Relaxed structures: CaZrO3

Films of CaZrO3 with (001) faces were cut to different thicknesses. Each has the bulk's composition, and bare surfaces. The in-plane lattice was held at the bulk's, and all atoms relaxed.

CaZrO3 (Pnma), relaxed in r2SCAN+rVV10:
{"group": "Pnma", "cell": {"a": 5.758, "b": 7.99, "c": 5.563}, "sites": [["Ca", "4c", 0.0523, 0.25, 0.4862], ["O", "4c", 0.0421, 0.75, 0.1088], ["O", "8d", 0.1996, 0.5577, 0.6968], ["Zr", "4a", 0, 0, 0]]}

The (001) surface of CaZrO3 (Pnma), 5.6 Å film, relaxed in HSE06:
20
Lattice="5.7569 0 0 0 8.0042 0 0 0 17.9687" pbc="T T F"
O 1.008 0 6.677
O 1.008 4.002 6.677
O 3.232 2.001 7.273
Ca 5.594 2.001 7.275
O 3.232 6.003 7.273
Ca 5.594 6.003 7.275
Zr 2.683 0 7.64
Zr 2.683 4.002 7.64
O 4.754 0 8.549
O 4.754 4.002 8.549
O 1.875 0 9.42
O 1.875 4.002 9.42
Zr 5.562 0 10.329
Zr 5.562 4.002 10.329
O 0.353 2.001 10.696
Ca 2.716 2.001 10.694
O 0.353 6.003 10.695
Ca 2.716 6.003 10.694
O 3.887 0 11.292
O 3.887 4.002 11.292

The (001) surface of CaZrO3 (Pnma), 5.6 Å film, relaxed in PBEsol:
20
Lattice="5.7452 0 0 0 7.9735 0 0 0 17.9687" pbc="T T F"
O 0.988 0 6.69
O 0.988 3.987 6.69
O 3.238 1.993 7.266
Ca 5.581 1.993 7.303
O 3.238 5.98 7.269
Ca 5.582 5.98 7.305
Zr 2.68 0 7.636
Zr 2.68 3.986 7.636
O 4.748 0.001 8.547
O 4.748 3.986 8.547
O 1.876 0.001 9.421
O 1.876 3.986 9.421
Zr 5.553 0 10.333
Zr 5.553 3.986 10.333
O 0.365 1.993 10.703
Ca 2.709 1.993 10.665
O 0.365 5.98 10.7
Ca 2.709 5.98 10.664
O 3.86 0 11.279
O 3.86 3.987 11.279

The (001) surface of CaZrO3 (Pnma), 5.6 Å film, relaxed in r2SCAN:
20
Lattice="5.7705 0 0 0 8.0128 0 0 0 17.9687" pbc="T T F"
O 0.999 0 6.676
O 0.999 4.007 6.676
O 3.246 2.003 7.265
Ca 5.608 2.003 7.29
O 3.246 6.01 7.268
Ca 5.608 6.01 7.292
Zr 2.69 0 7.629
Zr 2.69 4.006 7.629
O 4.768 0.001 8.55
O 4.768 4.006 8.55
O 1.883 0.001 9.419
O 1.883 4.006 9.419
Zr 5.575 0 10.339
Zr 5.575 4.006 10.339
O 0.361 2.003 10.703
Ca 2.722 2.003 10.678
O 0.361 6.01 10.701
Ca 2.723 6.01 10.677
O 3.884 0 11.293
O 3.884 4.007 11.293

The (001) surface of CaZrO3 (Pnma), 5.6 Å film, relaxed in r2SCAN+rVV10:
20
Lattice="5.7582 0 0 0 7.9897 0 0 0 17.9687" pbc="T T F"
O 0.992 0 6.679
O 0.992 3.995 6.679
O 3.242 1.997 7.265
Ca 5.599 1.997 7.299
O 3.242 5.992 7.265
Ca 5.599 5.992 7.299
Zr 2.686 0 7.628
Zr 2.686 3.995 7.628
O 4.756 0 8.552
O 4.756 3.995 8.552
O 1.877 0 9.416
O 1.877 3.995 9.416
Zr 5.565 0 10.341
Zr 5.565 3.995 10.341
O 0.363 1.997 10.703
Ca 2.72 1.997 10.67
O 0.363 5.992 10.703
Ca 2.72 5.992 10.67
O 3.871 0 11.29
O 3.871 3.995 11.29

The (001) surface of CaZrO3 (Pnma), 8.3 Å film, relaxed in HSE06:
30
Lattice="5.7569 0 0 0 8.0042 0 0 0 20.7444" pbc="T T F"
O 0.892 4.078 6.745
O 0.892 7.928 6.745
O 3.127 2.001 6.949
Ca 5.492 2.001 7.316
Ca 5.546 6.003 7.504
Zr 2.621 0.074 7.578
Zr 2.621 3.928 7.578
O 3.152 6.003 7.567
O 4.546 0.371 8.723
O 4.546 3.631 8.723
O 1.801 0.406 9.344
O 1.801 3.596 9.344
O 0.277 6.003 9.763
Ca 3.217 2.001 10.263
Zr 0 0 10.372
Zr 0 4.002 10.372
Ca 2.54 6.003 10.481
O 5.48 2.001 10.981
O 3.956 4.408 11.401
O 3.956 7.598 11.401
O 1.211 4.374 12.021
O 1.211 7.633 12.021
Ca 0.211 2.001 13.24
O 2.605 2.001 13.177
Zr 3.136 4.076 13.167
Zr 3.136 7.93 13.167
Ca 0.265 6.003 13.428
O 2.63 6.003 13.795
O 4.865 0.076 13.999
O 4.865 3.926 13.999

The (001) surface of CaZrO3 (Pnma), 8.3 Å film, relaxed in PBEsol:
30
Lattice="5.7452 0 0 0 7.9735 0 0 0 20.7444" pbc="T T F"
O 0.865 4.062 6.771
O 0.865 7.898 6.771
O 3.122 1.993 6.938
Ca 5.469 1.993 7.327
Ca 5.527 5.98 7.516
Zr 2.613 0.077 7.588
Zr 2.613 3.909 7.588
O 3.144 5.98 7.585
O 4.531 0.387 8.73
O 4.531 3.6 8.73
O 1.805 0.416 9.361
O 1.805 3.571 9.361
O 0.279 5.98 9.746
Ca 3.219 1.993 10.272
Zr 0 0 10.372
Zr 0 3.987 10.372
Ca 2.526 5.98 10.472
O 5.466 1.993 10.998
O 3.941 4.403 11.384
O 3.941 7.557 11.384
O 1.214 4.374 12.015
O 1.214 7.587 12.015
Ca 0.218 1.993 13.229
O 2.601 1.993 13.16
Zr 3.132 4.064 13.156
Zr 3.132 7.896 13.156
Ca 0.276 5.98 13.418
O 2.623 5.98 13.807
O 4.88 0.075 13.973
O 4.88 3.911 13.973

The (001) surface of CaZrO3 (Pnma), 8.3 Å film, relaxed in r2SCAN:
30
Lattice="5.7705 0 0 0 8.0128 0 0 0 20.7444" pbc="T T F"
O 0.88 4.084 6.749
O 0.88 7.936 6.749
O 3.136 2.003 6.928
Ca 5.5 2.003 7.312
Ca 5.551 6.01 7.504
Zr 2.625 0.079 7.577
Zr 2.625 3.927 7.577
O 3.151 6.01 7.595
O 4.555 0.379 8.721
O 4.555 3.627 8.721
O 1.809 0.419 9.351
O 1.809 3.588 9.351
O 0.282 6.01 9.749
Ca 3.221 2.003 10.291
Zr 0 0 10.372
Zr 0 4.006 10.372
Ca 2.549 6.01 10.453
O 5.489 2.003 10.995
O 3.962 4.425 11.393
O 3.962 7.594 11.393
O 1.216 4.386 12.024
O 1.216 7.634 12.024
O 2.619 2.003 13.15
Ca 0.22 2.003 13.24
Zr 3.146 4.086 13.168
Zr 3.146 7.934 13.168
Ca 0.271 6.01 13.432
O 2.635 6.01 13.816
O 4.89 0.077 13.995
O 4.89 3.929 13.995

The (001) surface of CaZrO3 (Pnma), 8.3 Å film, relaxed in r2SCAN+rVV10:
30
Lattice="5.7582 0 0 0 7.9897 0 0 0 20.7444" pbc="T T F"
O 0.875 4.071 6.759
O 0.875 7.914 6.759
O 3.136 1.997 6.925
Ca 5.492 1.997 7.321
Ca 5.538 5.992 7.511
Zr 2.622 0.084 7.586
Zr 2.622 3.911 7.586
O 3.137 5.992 7.629
O 4.543 0.374 8.723
O 4.543 3.62 8.723
O 1.805 0.428 9.357
O 1.805 3.567 9.357
O 0.288 5.992 9.746
Ca 3.201 1.997 10.325
Zr 0 0 10.372
Zr 0 3.995 10.372
Ca 2.557 5.992 10.419
O 5.47 1.997 10.998
O 3.953 4.423 11.387
O 3.953 7.562 11.387
O 1.215 4.369 12.021
O 1.215 7.615 12.021
O 2.621 1.997 13.116
Ca 0.22 1.997 13.233
Zr 3.137 4.079 13.159
Zr 3.137 7.906 13.159
Ca 0.266 5.992 13.423
O 2.622 5.992 13.819
O 4.883 0.076 13.985
O 4.883 3.919 13.985

The (001) surface of CaZrO3 (Pnma), 11.1 Å film, relaxed in HSE06:
40
Lattice="5.7569 0 0 0 8.0042 0 0 0 23.5201" pbc="T T F"
O 0.923 4.06 6.747
O 0.923 7.946 6.747
O 3.162 2.001 6.96
Ca 5.516 2.001 7.274
O 3.194 6.003 7.52
Ca 5.582 6.003 7.469
Zr 2.654 0.069 7.585
Zr 2.654 3.934 7.585
O 4.593 0.346 8.695
O 4.593 3.656 8.695
O 1.882 0.358 9.373
O 1.882 3.644 9.373
O 0.327 6.003 9.717
Ca 3.225 2.001 10.337
Zr 0 4.011 10.316
Zr 0 7.995 10.316
Ca 2.613 6.003 10.516
O 5.592 2.001 10.912
O 4.127 4.49 11.5
O 4.127 7.516 11.5
O 1.249 4.49 12.02
O 1.249 7.516 12.02
O 2.714 2.001 12.608
Ca 5.491 6.003 13.004
Ca 0.346 2.001 13.183
Zr 2.878 4.011 13.204
Zr 2.878 7.995 13.204
O 3.206 6.003 13.804
O 4.76 0.358 14.147
O 4.76 3.644 14.147
O 1.715 0.346 14.825
O 1.715 3.656 14.825
Zr 5.533 0.069 15.935
Zr 5.533 3.934 15.935
O 0.315 6.003 16
Ca 2.703 6.003 16.051
Ca 2.638 2.001 16.246
O 0.284 2.001 16.56
O 3.802 4.06 16.773
O 3.802 7.946 16.773

The (001) surface of CaZrO3 (Pnma), 11.1 Å film, relaxed in PBEsol:
40
Lattice="5.7452 0 0 0 7.9735 0 0 0 23.5201" pbc="T T F"
O 0.897 4.043 6.781
O 0.897 7.917 6.781
O 3.156 1.993 6.962
Ca 5.495 1.993 7.295
O 3.189 5.98 7.542
Ca 5.564 5.98 7.489
Zr 2.646 0.07 7.605
Zr 2.646 3.917 7.605
O 4.58 0.363 8.711
O 4.58 3.624 8.711
O 1.892 0.362 9.401
O 1.892 3.625 9.401
O 0.34 5.98 9.702
Ca 3.24 1.993 10.333
Zr 0.004 3.997 10.327
Zr 0.004 7.963 10.327
Ca 2.604 5.98 10.511
O 5.585 1.993 10.935
O 4.12 4.495 11.499
O 4.12 7.465 11.499
O 1.247 4.495 12.021
O 1.247 7.465 12.021
O 2.712 1.993 12.585
Ca 5.477 5.98 13.009
Ca 0.367 1.993 13.187
Zr 2.877 3.997 13.194
Zr 2.877 7.963 13.194
O 3.213 5.98 13.818
O 4.765 0.362 14.119
O 4.765 3.625 14.119
O 1.707 0.363 14.809
O 1.707 3.624 14.809
Zr 5.519 0.07 15.916
Zr 5.519 3.917 15.916
O 0.317 5.98 15.978
Ca 2.692 5.98 16.031
Ca 2.622 1.993 16.225
O 0.284 1.993 16.559
O 3.769 4.043 16.739
O 3.769 7.917 16.739

The (001) surface of CaZrO3 (Pnma), 11.1 Å film, relaxed in r2SCAN:
40
Lattice="5.7705 0 0 0 8.0128 0 0 0 23.5201" pbc="T T F"
O 0.911 4.066 6.75
O 0.911 7.954 6.75
O 3.169 2.003 6.944
Ca 5.526 2.003 7.27
O 3.2 6.01 7.536
Ca 5.589 6.01 7.469
Zr 2.658 0.07 7.583
Zr 2.658 3.936 7.583
O 4.604 0.359 8.695
O 4.604 3.647 8.695
O 1.894 0.364 9.381
O 1.894 3.643 9.381
O 0.337 6.01 9.7
Ca 3.25 2.003 10.329
Zr 0.002 4.016 10.32
Zr 0.002 8.003 10.32
Ca 2.62 6.01 10.498
O 5.608 2.003 10.926
O 4.135 4.508 11.496
O 4.135 7.512 11.496
O 1.25 4.508 12.024
O 1.25 7.512 12.024
O 2.722 2.003 12.594
Ca 5.505 6.01 13.022
Ca 0.364 2.003 13.191
Zr 2.887 4.016 13.2
Zr 2.887 8.003 13.2
O 3.222 6.01 13.82
O 4.78 0.364 14.139
O 4.78 3.643 14.139
O 1.718 0.359 14.825
O 1.718 3.647 14.825
Zr 5.543 0.07 15.937
Zr 5.543 3.936 15.937
O 0.315 6.01 15.984
Ca 2.703 6.01 16.052
Ca 2.641 2.003 16.25
O 0.283 2.003 16.576
O 3.797 4.066 16.77
O 3.797 7.954 16.77

The (001) surface of CaZrO3 (Pnma), 11.1 Å film, relaxed in r2SCAN+rVV10:
40
Lattice="5.7582 0 0 0 7.9897 0 0 0 23.5201" pbc="T T F"
O 0.904 4.054 6.763
O 0.904 7.931 6.763
O 3.163 1.997 6.949
Ca 5.517 1.997 7.282
Ca 5.575 5.992 7.479
Zr 2.653 0.072 7.595
Zr 2.653 3.923 7.595
O 3.19 5.992 7.562
O 4.59 0.36 8.704
O 4.59 3.635 8.704
O 1.891 0.368 9.391
O 1.891 3.627 9.391
O 0.341 5.992 9.699
Ca 3.249 1.997 10.332
Zr 0.004 4.005 10.327
Zr 0.004 7.979 10.327
Ca 2.621 5.992 10.485
O 5.596 1.997 10.934
O 4.123 4.498 11.495
O 4.123 7.486 11.495
O 1.244 4.498 12.025
O 1.244 7.486 12.025
O 2.717 1.997 12.586
Ca 5.5 5.992 13.035
Ca 0.37 1.997 13.188
Zr 2.883 4.005 13.194
Zr 2.883 7.979 13.194
O 3.22 5.992 13.821
O 4.77 0.368 14.129
O 4.77 3.627 14.129
O 1.711 0.36 14.816
O 1.711 3.635 14.816
Zr 5.532 0.072 15.926
Zr 5.532 3.923 15.926
O 0.31 5.992 15.958
Ca 2.695 5.992 16.042
Ca 2.638 1.997 16.238
O 0.284 1.997 16.571
O 3.783 4.054 16.757
O 3.783 7.931 16.757
